Relaxed structures: LiF

In LiF, every Li atom was replaced by Na or K. Each began in the structure of LiF, and the atoms and the lattice relaxed within its symmetry.

LiF (P63/mmc), relaxed in PBEsol (VASP):
{"group": "P6_3/mmc", "cell": {"a": 3.297, "c": 4.006}, "sites": [["F", "2d", "1/3", "2/3", 0.75], ["Li", "2c", "1/3", "2/3", 0.25]]}

LiF (P63/mmc), relaxed in WC (ABINIT):
{"group": "P6_3/mmc", "cell": {"a": 3.302, "c": 4.015}, "sites": [["F", "2d", "1/3", "2/3", 0.75], ["Li", "2c", "1/3", "2/3", 0.25]]}

LiF (P63/mmc), relaxed in PBEsol+D3 (SIESTA):
{"group": "P6_3/mmc", "cell": {"a": 3.286, "c": 3.977}, "sites": [["F", "2d", "1/3", "2/3", 0.75], ["Li", "2c", "1/3", "2/3", 0.25]]}

NaF (P63/mmc), relaxed in PBEsol (VASP):
{"group": "P6_3/mmc", "cell": {"a": 3.892, "c": 4.585}, "sites": [["F", "2d", "1/3", "2/3", 0.75], ["Na", "2c", "1/3", "2/3", 0.25]]}

NaF (P63/mmc), relaxed in WC (ABINIT):
{"group": "P6_3/mmc", "cell": {"a": 3.907, "c": 4.597}, "sites": [["F", "2d", "1/3", "2/3", 0.75], ["Na", "2c", "1/3", "2/3", 0.25]]}

NaF (P63/mmc), relaxed in r2SCAN (VASP):
{"group": "P6_3/mmc", "cell": {"a": 3.85, "c": 4.546}, "sites": [["F", "2d", "1/3", "2/3", 0.75], ["Na", "2c", "1/3", "2/3", 0.25]]}

NaF (P63/mmc), relaxed in PBEsol+D3 (SIESTA):
{"group": "P6_3/mmc", "cell": {"a": 3.871, "c": 4.552}, "sites": [["F", "2d", "1/3", "2/3", 0.75], ["Na", "2c", "1/3", "2/3", 0.25]]}

KF (P63/mmc), relaxed in PBEsol (VASP):
{"group": "P6_3/mmc", "cell": {"a": 4.468, "c": 5.265}, "sites": [["F", "2d", "1/3", "2/3", 0.75], ["K", "2c", "1/3", "2/3", 0.25]]}

KF (P63/mmc), relaxed in r2SCAN (VASP):
{"group": "P6_3/mmc", "cell": {"a": 4.484, "c": 5.273}, "sites": [["F", "2d", "1/3", "2/3", 0.75], ["K", "2c", "1/3", "2/3", 0.25]]}
